Relaxed structures: Zr5S2Se8

One point defect at a time was put into Zr5S2Se8: S vacancy; Se vacancy (site 4 of 4). The perfect cell has 30 atoms. Its lattice was held, and the atoms relaxed.

Zr5S2Se8 (C2/m), relaxed in r2SCAN+D3(BJ):
{"group": "C2/m", "cell": {"a": 13.868, "b": 3.764, "c": 14.402, "beta": 92.74}, "sites": [["S", "4i", 0.2242, 0.5, 0.279], ["Se", "4i", 0.0368, 0.5, 0.6846], ["Se", "4i", 0.0634, 0, 0.1144], ["Se", "4i", 0.1366, 0, 0.4838], ["Se", "4i", 0.1643, 0.5, 0.9153], ["Zr", "2d", 0, 0.5, 0.5], ["Zr", "4i", 0.1013, 0, 0.2991], ["Zr", "4i", 0.2001, 0.5, 0.1016]]}

Zr5S2Se8 (C2/m), relaxed in rVV10:
{"group": "C2/m", "cell": {"a": 13.903, "b": 3.8, "c": 14.509, "beta": 93.16}, "sites": [["S", "4i", 0.2256, 0.5, 0.2799], ["Se", "4i", 0.0385, 0.5, 0.6855], ["Se", "4i", 0.0618, 0, 0.1136], ["Se", "4i", 0.1386, 0, 0.4851], ["Se", "4i", 0.1621, 0.5, 0.9145], ["Zr", "2d", 0, 0.5, 0.5], ["Zr", "4i", 0.1019, 0, 0.2995], ["Zr", "4i", 0.2005, 0.5, 0.102]]}

Zr5S2Se8 (C2/m), relaxed in r2SCAN+D3(BJ)-ATM:
{"group": "C2/m", "cell": {"a": 13.943, "b": 3.769, "c": 14.439, "beta": 92.48}, "sites": [["S", "4i", 0.2231, 0.5, 0.2784], ["Se", "4i", 0.0363, 0.5, 0.6841], ["Se", "4i", 0.0638, 0, 0.1146], ["Se", "4i", 0.1358, 0, 0.4831], ["Se", "4i", 0.1651, 0.5, 0.9155], ["Zr", "2d", 0, 0.5, 0.5], ["Zr", "4i", 0.101, 0, 0.2989], ["Zr", "4i", 0.1999, 0.5, 0.1015]]}

A neutral S vacancy in Zr5S2Se8 (C2/m), 30-atom cell, relaxed in r2SCAN+D3(BJ):
29
Lattice="-6.9336 1.8821 0.0828 0 7.5286 0 0.5176 3.7643 -14.3932" pbc="T T T"
Zr -3.674 7.534 -13.269
Se -1.822 5.682 -13.114
Se -1.814 9.388 -13.126
Zr -3.691 11.298 -12.87
Se -5.529 5.742 -12.605
Se -5.526 9.319 -12.601
S -3.622 11.297 -10.301
Zr -5.489 5.453 -9.956
Zr -5.474 9.591 -9.948
Se -0.208 5.644 -9.841
Se -0.456 9.397 -9.808
Se -4.756 5.661 -7.456
Se -4.754 9.39 -7.451
Zr -6.667 7.521 -7.077
Zr -6.679 3.763 -6.961
Se -1.648 3.752 -6.907
Se -1.657 7.531 -6.905
Se -6.189 7.531 -4.458
Se -6.159 3.767 -4.426
Zr -1.188 3.776 -4.253
Zr -1.182 7.517 -4.282
S -2.904 1.881 -3.972
S -2.914 5.649 -3.991
Se -0.73 3.767 -1.616
Se -0.69 7.53 -1.594
Zr -2.595 1.835 -1.479
Zr -2.603 5.701 -1.481
Se -4.569 3.769 -1.345
Se -4.547 7.53 -1.16

A neutral S vacancy in Zr5S2Se8 (C2/m), 30-atom cell, relaxed in rVV10:
29
Lattice="-6.9507 1.9 0.1094 0 7.6002 0 0.5729 3.8001 -14.4981" pbc="T T T"
Zr -3.619 7.605 -13.343
Se -1.743 5.733 -13.186
Se -1.733 9.48 -13.203
Zr -3.641 11.407 -12.942
Se -5.51 5.796 -12.683
Se -5.506 9.406 -12.678
S -3.571 11.404 -10.346
Zr -5.46 5.509 -10.002
Zr -5.443 9.678 -9.993
Se -0.196 5.698 -9.925
Se -0.437 9.485 -9.892
Se -4.711 5.715 -7.472
Se -4.709 9.478 -7.466
Zr 0.28 1.899 -7.087
Zr -6.653 7.591 -7.099
Se -1.655 3.786 -6.973
Se -1.666 7.602 -6.971
Se -6.136 3.802 -4.42
Se -6.168 7.605 -4.449
Zr -1.189 3.815 -4.286
Zr -1.184 7.586 -4.319
S -2.934 5.702 -4.024
S -2.923 9.499 -4.002
Se -0.705 3.802 -1.616
Se -0.664 7.602 -1.591
Zr -2.596 1.851 -1.491
Zr -2.608 5.76 -1.49
Se -4.602 3.805 -1.34
Se -4.581 7.601 -1.159

A neutral S vacancy in Zr5S2Se8 (C2/m), 30-atom cell, relaxed in r2SCAN+D3(BJ)-ATM:
29
Lattice="-6.9714 1.8847 0.0665 0 7.5388 0 0.4861 3.7694 -14.4308" pbc="T T T"
Zr -3.733 7.544 -13.318
Se -1.879 5.691 -13.156
Se -1.872 9.4 -13.167
Zr -3.747 11.314 -12.921
Se -5.587 5.75 -12.65
Se -5.584 9.331 -12.647
S -3.685 11.311 -10.347
Zr -5.549 5.461 -10
Zr -5.535 9.604 -9.994
Se -0.229 5.652 -9.86
Se -0.477 9.41 -9.83
Se -4.81 5.668 -7.5
Se -4.809 9.403 -7.495
Zr -6.719 7.532 -7.113
Zr -6.731 3.768 -6.994
Se -1.662 3.755 -6.919
Se -1.671 7.542 -6.916
Se -6.206 3.772 -4.458
Se -6.237 7.541 -4.49
Zr -1.197 3.782 -4.265
Zr -1.192 7.527 -4.292
S -2.913 1.883 -3.981
S -2.923 5.657 -4
Se -0.745 3.771 -1.623
Se -0.704 7.541 -1.6
Zr -2.609 1.838 -1.488
Zr -2.617 5.709 -1.489
Se -4.587 3.774 -1.359
Se -4.564 7.54 -1.171

A neutral Se vacancy (site 4 of 4) in Zr5S2Se8 (C2/m), 30-atom cell, spin-polarized, relaxed in r2SCAN+D3(BJ):
29
Lattice="-6.9336 1.8821 0.0828 0 7.5286 0 0.5176 3.7643 -14.3932" pbc="T T T"
Se -1.851 5.646 -13.166
Se -1.837 9.414 -13.152
Zr -3.756 7.548 -12.883
Zr -3.748 11.276 -12.92
Se -5.684 5.651 -12.702
Se -5.662 9.407 -12.667
S -3.443 3.772 -10.369
S -3.432 7.538 -10.37
Zr -5.139 5.649 -10.159
Zr -5.17 9.423 -10.009
Se -0.151 5.657 -9.781
Se -0.14 9.412 -9.767
Se -4.422 5.687 -7.442
Se -4.773 9.407 -7.357
Zr -6.361 4.022 -7.151
Zr -6.415 7.287 -7.169
Se -1.567 3.73 -6.96
Se -6.327 3.697 -4.509
Se -6.339 7.59 -4.521
Zr -1.284 3.756 -4.323
S -2.975 5.687 -3.987
Zr -1.255 7.523 -3.958
S -2.969 9.354 -3.993
Se -0.885 3.76 -1.647
Se -0.85 7.522 -1.499
Zr -2.832 1.927 -1.383
Zr -2.823 5.591 -1.39
Se -4.722 3.761 -1.199
Se -4.688 7.522 -1.18

A neutral Se vacancy (site 4 of 4) in Zr5S2Se8 (C2/m), 30-atom cell, spin-polarized, relaxed in rVV10:
29
Lattice="-6.9507 1.9 0.1094 0 7.6002 0 0.5729 3.8001 -14.4981" pbc="T T T"
Se -1.777 5.7 -13.24
Se -1.768 9.503 -13.225
Zr -3.712 7.614 -12.96
Zr -3.704 11.387 -12.996
Se -5.69 5.701 -12.773
Se -5.659 9.497 -12.752
S -3.378 3.819 -10.412
S -3.371 7.598 -10.413
Zr -5.108 5.703 -10.218
Zr -5.111 9.512 -10.106
Se -0.138 5.733 -9.847
Se -0.127 9.477 -9.836
Se -4.411 5.73 -7.412
Se -4.636 9.496 -7.387
Zr -6.319 3.979 -7.184
Zr -6.366 7.434 -7.203
Se -1.47 3.779 -7.042
Se -6.333 3.71 -4.516
Se -6.343 7.686 -4.525
Zr -1.289 3.792 -4.328
S -3.011 5.718 -4.025
Zr -1.304 7.594 -3.987
S -3.006 9.468 -4.032
Se -0.864 3.798 -1.645
Se -0.844 7.593 -1.506
Zr -2.859 1.948 -1.378
Zr -2.85 5.643 -1.383
Se -4.78 3.797 -1.206
Se -4.741 7.596 -1.182

A neutral Se vacancy (site 4 of 4) in Zr5S2Se8 (C2/m), 30-atom cell, spin-polarized, relaxed in r2SCAN+D3(BJ)-ATM:
29
Lattice="-6.9714 1.8847 0.0665 0 7.5388 0 0.4861 3.7694 -14.4308" pbc="T T T"
Se -1.908 5.653 -13.21
Se -1.894 9.426 -13.197
Zr -3.805 11.29 -12.968
Zr -3.814 7.559 -12.929
Se -5.742 5.658 -12.746
Se -5.719 9.42 -12.711
S -3.502 3.776 -10.415
S -3.492 7.548 -10.417
Zr -5.197 5.655 -10.202
Zr -5.227 9.435 -10.049
Se -0.168 5.664 -9.799
Se -0.157 9.425 -9.786
Se -4.472 5.69 -7.483
Se -4.826 9.42 -7.398
Zr -6.414 4.029 -7.186
Zr -6.462 7.294 -7.203
Se -1.581 3.739 -6.973
Se -6.387 7.6 -4.552
Se -6.374 3.703 -4.54
Zr -1.293 3.761 -4.336
S -2.982 5.697 -3.997
Zr -1.261 7.534 -3.963
S -2.976 9.366 -4.003
Se -0.902 3.766 -1.655
Se -0.865 7.532 -1.502
Zr -2.848 1.931 -1.392
Zr -2.84 5.598 -1.4
Se -4.739 3.766 -1.212
Se -4.705 7.533 -1.192
